Computed properties of BaAgBiS3 (P21/m)

BaAgBiS3 was built from BaAgBiSe3 (P21/m) by replacing Se by S.

r2SCAN: meta-GGA DFT (our DFT code), gave the structure
HSE06: hybrid DFT (our DFT code), at the r2SCAN geometry

Computing times, on virtual CPUs of a shared AMD EPYC server
Method | k-points | One run
r2SCAN (our DFT code) | 3×6×3 | 64 s on 1 CPU
MS2 (VASP) | 3×6×3 | not given
mTASK (VASP) | 3×6×3 | not given
r2SCANh (VASP) | 2×4×2 | not given
HSE06 (our DFT code) | 2×4×2 | 84 s on 1 CPU
One run is the wall time to compute the 12-atom cell from scratch, at fixed geometry with those k-points, plus any analysis of its bands, orbitals and charges, which differs between methods.

Spin-orbit coupling is left out of the properties listed below, though the crystal holds Bi. The formation energy's elemental references include the S8 molecule. For the thermal conductivity, force constants were fitted to randomly displaced supercells, with k-meshes of their own, for the phonons' Boltzmann equation with three-phonon, four-phonon and isotope scattering. The crystal is perfect, ordered and at its 0 K volume, and conduction and scattering by electrons are left out. With r2SCAN or PBEsol, half of about 90 measured crystals came within a fifth and nine in ten within a factor of 2, not counting the softest and most anharmonic, for which no value is given. Heat that tunnels between modes is added, by Wigner's formula. Where vibrations are sensitive to thermal motion, as here, PBEsol has typically come out a sixth too low. A learned potential lacks long-range dipole forces, and is typically 10 to 25% from DFT.

Method | Band gap (eV) | Formation energy (eV/atom) | Volume per atom (Å³) | Mean lattice thermal conductivity at 300 K (W/(m K))
r2SCAN | 1.40 | −1.062 | 26.42 | 0.835
HSE06 | 1.89 | n/a | n/a | n/a

In r2SCAN the gap is nearly direct; the valence edge is mainly S p and Ag d. r2SCAN+D4 in our DFT code has no result, as its dispersion term jumps near this geometry.

At 0 K, r2SCAN finds no imaginary vibration at the zone centre.

The crystal is monoclinic (P21/m). Its primitive cell in extended XYZ format, in Å:
12
Lattice="8.5549 0 -0.0438 0 4.1736 0 -2.3579 0 8.8927" pbc="T T T"
S 0.035 3.13 3.333
S 6.162 1.043 5.516
S 3.94 3.13 3.046
S 2.257 1.043 5.803
S 4.198 3.13 8.713
S 1.999 1.043 0.136
Ag 0.559 3.13 0.791
Ag 5.638 1.043 8.058
Ba -0.059 3.13 6.617
Ba 6.256 1.043 2.231
Bi 4.212 3.13 5.815
Bi 1.985 1.043 3.034